Relaxed structures: In5GaP4Sb2

Biaxial strain was applied to In5GaP4Sb2 in the (001) plane. Positive strain is tensile. Indices refer to the conventional cell of the ordered crystal (Cm). The atoms and the rest of the lattice relaxed, so that the only stress is the imposed one.

In5GaP4Sb2 (Cm), -1.6% biaxial strain in the (001) plane, relaxed in r2SCAN (VASP):
{"group": "Cm", "cell": {"a": 15.647, "b": 4.187, "c": 10.307, "beta": 105.7}, "sites": [["Ga", "2a", 0.2308, 0.5, 0.929], ["In", "2a", 0.0611, 0, 0.6375], ["In", "2a", 0.1191, 0, 0.2311], ["In", "2a", 0.2781, 0.5, 0.556], ["In", "2a", 0.3717, 0, 0.2601], ["In", "2a", 0.436, 0, 0.8825], ["P", "2a", 0.1611, 0.5, 0.6942], ["P", "2a", 0.2647, 0, 0.4099], ["P", "2a", 0.3111, 0, 0.9997], ["P", "2a", 0.427, 0.5, 0.7364], ["Sb", "2a", 0.1064, 0.5, 0.0555], ["Sb", "2a", 0.4849, 0.5, 0.3561]]}

In5GaP4Sb2 (Cm), -1.6% biaxial strain in the (001) plane, relaxed in PBEsol (VASP):
{"group": "Cm", "cell": {"a": 15.57, "b": 4.167, "c": 10.266, "beta": 105.67}, "sites": [["Ga", "2a", 0.231, 0.5, 0.9281], ["In", "2a", 0.061, 0, 0.638], ["In", "2a", 0.1191, 0, 0.2315], ["In", "2a", 0.2784, 0.5, 0.5558], ["In", "2a", 0.3714, 0, 0.2592], ["In", "2a", 0.4359, 0, 0.8832], ["P", "2a", 0.1611, 0.5, 0.6933], ["P", "2a", 0.2651, 0, 0.4099], ["P", "2a", 0.3107, 0, 0.9997], ["P", "2a", 0.4269, 0.5, 0.7371], ["Sb", "2a", 0.1066, 0.5, 0.0554], ["Sb", "2a", 0.4848, 0.5, 0.3567]]}

In5GaP4Sb2 (Cm), -0.8% biaxial strain in the (001) plane, relaxed in r2SCAN (VASP):
{"group": "Cm", "cell": {"a": 15.774, "b": 4.221, "c": 10.244, "beta": 105.8}, "sites": [["Ga", "2a", 0.2305, 0.5, 0.9287], ["In", "2a", 0.061, 0, 0.6373], ["In", "2a", 0.1196, 0, 0.2315], ["In", "2a", 0.2786, 0.5, 0.5568], ["In", "2a", 0.3719, 0, 0.2608], ["In", "2a", 0.436, 0, 0.8833], ["P", "2a", 0.1603, 0.5, 0.6928], ["P", "2a", 0.2651, 0, 0.4107], ["P", "2a", 0.3104, 0, 0.9986], ["P", "2a", 0.4275, 0.5, 0.7373], ["Sb", "2a", 0.1065, 0.5, 0.0559], ["Sb", "2a", 0.4844, 0.5, 0.3543]]}

In5GaP4Sb2 (Cm), -0.8% biaxial strain in the (001) plane, relaxed in PBEsol (VASP):
{"group": "Cm", "cell": {"a": 15.696, "b": 4.201, "c": 10.2, "beta": 105.78}, "sites": [["Ga", "2a", 0.2309, 0.5, 0.928], ["In", "2a", 0.061, 0, 0.6379], ["In", "2a", 0.1196, 0, 0.2319], ["In", "2a", 0.2787, 0.5, 0.5566], ["In", "2a", 0.3716, 0, 0.2601], ["In", "2a", 0.436, 0, 0.884], ["P", "2a", 0.1602, 0.5, 0.6919], ["P", "2a", 0.2653, 0, 0.4107], ["P", "2a", 0.3101, 0, 0.9986], ["P", "2a", 0.4275, 0.5, 0.7379], ["Sb", "2a", 0.1068, 0.5, 0.0557], ["Sb", "2a", 0.4843, 0.5, 0.3548]]}

In5GaP4Sb2 (Cm), +0.8% biaxial strain in the (001) plane, relaxed in r2SCAN (VASP):
{"group": "Cm", "cell": {"a": 16.028, "b": 4.289, "c": 10.12, "beta": 106.01}, "sites": [["Ga", "2a", 0.2298, 0.5, 0.9285], ["In", "2a", 0.0611, 0, 0.637], ["In", "2a", 0.1205, 0, 0.2324], ["In", "2a", 0.2794, 0.5, 0.5582], ["In", "2a", 0.3724, 0, 0.262], ["In", "2a", 0.436, 0, 0.8845], ["P", "2a", 0.159, 0.5, 0.69], ["P", "2a", 0.2657, 0, 0.4122], ["P", "2a", 0.3093, 0, 0.9965], ["P", "2a", 0.4285, 0.5, 0.739], ["Sb", "2a", 0.1068, 0.5, 0.0568], ["Sb", "2a", 0.4835, 0.5, 0.3507]]}

In5GaP4Sb2 (Cm), +0.8% biaxial strain in the (001) plane, relaxed in PBEsol (VASP):
{"group": "Cm", "cell": {"a": 15.95, "b": 4.269, "c": 10.07, "beta": 106.0}, "sites": [["Ga", "2a", 0.2304, 0.5, 0.928], ["In", "2a", 0.0612, 0, 0.6377], ["In", "2a", 0.1204, 0, 0.2327], ["In", "2a", 0.2795, 0.5, 0.5581], ["In", "2a", 0.372, 0, 0.2615], ["In", "2a", 0.436, 0, 0.8851], ["P", "2a", 0.1588, 0.5, 0.6892], ["P", "2a", 0.2658, 0, 0.4122], ["P", "2a", 0.309, 0, 0.9965], ["P", "2a", 0.4285, 0.5, 0.7395], ["Sb", "2a", 0.107, 0.5, 0.0564], ["Sb", "2a", 0.4833, 0.5, 0.3511]]}

In5GaP4Sb2 (Cm), +1.6% biaxial strain in the (001) plane, relaxed in r2SCAN (VASP):
{"group": "Cm", "cell": {"a": 16.155, "b": 4.323, "c": 10.059, "beta": 106.13}, "sites": [["Ga", "2a", 0.2297, 0.5, 0.9285], ["In", "2a", 0.0611, 0, 0.6369], ["In", "2a", 0.1209, 0, 0.2328], ["In", "2a", 0.2797, 0.5, 0.5589], ["In", "2a", 0.3726, 0, 0.2627], ["In", "2a", 0.4361, 0, 0.8851], ["P", "2a", 0.1583, 0.5, 0.6887], ["P", "2a", 0.266, 0, 0.4129], ["P", "2a", 0.3088, 0, 0.9955], ["P", "2a", 0.4289, 0.5, 0.7398], ["Sb", "2a", 0.1069, 0.5, 0.0573], ["Sb", "2a", 0.483, 0.5, 0.3488]]}

In5GaP4Sb2 (Cm), +1.6% biaxial strain in the (001) plane, relaxed in PBEsol (VASP):
{"group": "Cm", "cell": {"a": 16.076, "b": 4.303, "c": 10.005, "beta": 106.11}, "sites": [["Ga", "2a", 0.2302, 0.5, 0.928], ["In", "2a", 0.0612, 0, 0.6376], ["In", "2a", 0.1207, 0, 0.2331], ["In", "2a", 0.2799, 0.5, 0.5589], ["In", "2a", 0.3722, 0, 0.2622], ["In", "2a", 0.4361, 0, 0.8857], ["P", "2a", 0.1582, 0.5, 0.6878], ["P", "2a", 0.266, 0, 0.413], ["P", "2a", 0.3085, 0, 0.9953], ["P", "2a", 0.429, 0.5, 0.7404], ["Sb", "2a", 0.1071, 0.5, 0.0569], ["Sb", "2a", 0.4827, 0.5, 0.3492]]}

In5GaP4Sb2 (Cm), +1.6% biaxial strain in the (001) plane, other dimensions held, relaxed in r2SCAN (VASP):
{"group": "Cm", "cell": {"a": 16.155, "b": 4.323, "c": 10.194, "beta": 106.15}, "sites": [["Ga", "2a", 0.2296, 0.5, 0.9287], ["In", "2a", 0.0609, 0, 0.6366], ["In", "2a", 0.1207, 0, 0.2321], ["In", "2a", 0.2794, 0.5, 0.5583], ["In", "2a", 0.3727, 0, 0.2626], ["In", "2a", 0.4359, 0, 0.8843], ["P", "2a", 0.1589, 0.5, 0.6903], ["P", "2a", 0.2657, 0, 0.4121], ["P", "2a", 0.3094, 0, 0.9968], ["P", "2a", 0.4285, 0.5, 0.739], ["Sb", "2a", 0.1067, 0.5, 0.0571], ["Sb", "2a", 0.4836, 0.5, 0.3501]]}

In5GaP4Sb2 (Cm), +1.6% biaxial strain in the (001) plane, other dimensions held, relaxed in PBEsol (VASP):
{"group": "Cm", "cell": {"a": 16.076, "b": 4.303, "c": 10.147, "beta": 106.13}, "sites": [["Ga", "2a", 0.2301, 0.5, 0.9283], ["In", "2a", 0.0611, 0, 0.6372], ["In", "2a", 0.1205, 0, 0.2324], ["In", "2a", 0.2795, 0.5, 0.5582], ["In", "2a", 0.3723, 0, 0.2621], ["In", "2a", 0.4358, 0, 0.8847], ["P", "2a", 0.1589, 0.5, 0.6895], ["P", "2a", 0.2658, 0, 0.4121], ["P", "2a", 0.3092, 0, 0.9968], ["P", "2a", 0.4286, 0.5, 0.7395], ["Sb", "2a", 0.1068, 0.5, 0.0567], ["Sb", "2a", 0.4835, 0.5, 0.3506]]}
